Relaxed structures: HfSeTe

A second layer was laid on a sheet of HfSeTe, in different stackings. The atoms and the in-plane lattice relaxed, and the threefold axis kept the layers from sliding.

A sheet of HfSeTe, two layers, parallel, Te over Te, relaxed in PBE+D3(BJ) (VASP):
6
Lattice="3.804 0 0 -1.902 3.2944 0 0 0 22.737" pbc="T T F"
Te 0 2.196 6.483
Hf 1.902 1.098 8.358
Se 0 0 9.858
Te 0 2.196 12.881
Hf 1.902 1.098 14.75
Se 0 0 16.252
